Relaxed structures: TaSi2C3

In TaSi2C3, one Ta atom in 4 was replaced by Al or Sb. All runs used one cell of 24 atoms, in which the atoms and the lattice relaxed.

Al substituting for Ta in TaSi2C3 (P3m1), 1 in 4, relaxed in PBEsol (VASP):
{"group": "P3m1", "cell": {"a": 6.293, "c": 7.981}, "sites": [["Al", "1a", 0, 0, 0.0759], ["C", "1a", 0, 0, 0.8195], ["C", "1b", "1/3", "2/3", 0.4993], ["C", "1c", "2/3", "1/3", 0.1845], ["C", "3d", 0.1628, 0.3257, 0.1905], ["C", "3d", 0.3332, 0.1666, 0.5019], ["C", "3d", 0.5003, 0.0007, 0.8122], ["Si", "1b", "1/3", "2/3", 0.7421], ["Si", "1c", "2/3", "1/3", 0.4273], ["Si", "3d", 0.1659, 0.3318, 0.4259], ["Si", "3d", 0.3326, 0.1663, 0.741], ["Ta", "3d", 0.0107, 0.5054, 0.079]]}

Sb substituting for Ta in TaSi2C3 (P3m1), 1 in 4, relaxed in PBEsol (VASP):
{"group": "P3m1", "cell": {"a": 6.33, "c": 8.094}, "sites": [["C", "1a", 0, 0, 0.8018], ["C", "1b", "1/3", "2/3", 0.5015], ["C", "1c", "2/3", "1/3", 0.1893], ["C", "3d", 0.1709, 0.3419, 0.198], ["C", "3d", 0.3335, 0.1667, 0.5016], ["C", "3d", 0.5001, 0.0002, 0.8102], ["Sb", "1a", 0, 0, 0.0715], ["Si", "1b", "1/3", "2/3", 0.7422], ["Si", "1c", "2/3", "1/3", 0.4257], ["Si", "3d", 0.1666, 0.3333, 0.4305], ["Si", "3d", 0.3413, 0.1707, 0.7375], ["Ta", "3d", 0.0048, 0.5024, 0.0783]]}
